Relaxed structures: Ni3Ag3Sn2

In Ni3Ag3Sn2, every Ni atom was replaced by Co or Cu. Each began in the structure of Ni3Ag3Sn2, and the atoms and the lattice relaxed within its symmetry.

Co3Ag3Sn2 (R3m), spin-polarized, unstable to distortion according to a learned potential, relaxed in PBE (VASP):
{"group": "R3m", "cell": {"a": 4.425, "c": 23.654}, "sites": [["Ag", "3a", 0, 0, 0.1295], ["Ag", "3a", 0, 0, 0.6242], ["Ag", "3a", 0, 0, 0.746], ["Co", "3a", 0, 0, 0.2468], ["Co", "3a", 0, 0, 0.3465], ["Co", "3a", 0, 0, 0.8903], ["Sn", "3a", 0, 0, 0.007], ["Sn", "3a", 0, 0, 0.5096]]}

Cu3Ag3Sn2 (R3m), unstable to distortion according to a learned potential, relaxed in PBE (VASP):
{"group": "R3m", "cell": {"a": 4.608, "c": 22.565}, "sites": [["Ag", "3a", 0, 0, 0.1295], ["Ag", "3a", 0, 0, 0.6216], ["Ag", "3a", 0, 0, 0.7493], ["Cu", "3a", 0, 0, 0.2512], ["Cu", "3a", 0, 0, 0.3697], ["Cu", "3a", 0, 0, 0.8788], ["Sn", "3a", 0, 0, 0.0005], ["Sn", "3a", 0, 0, 0.4994]]}
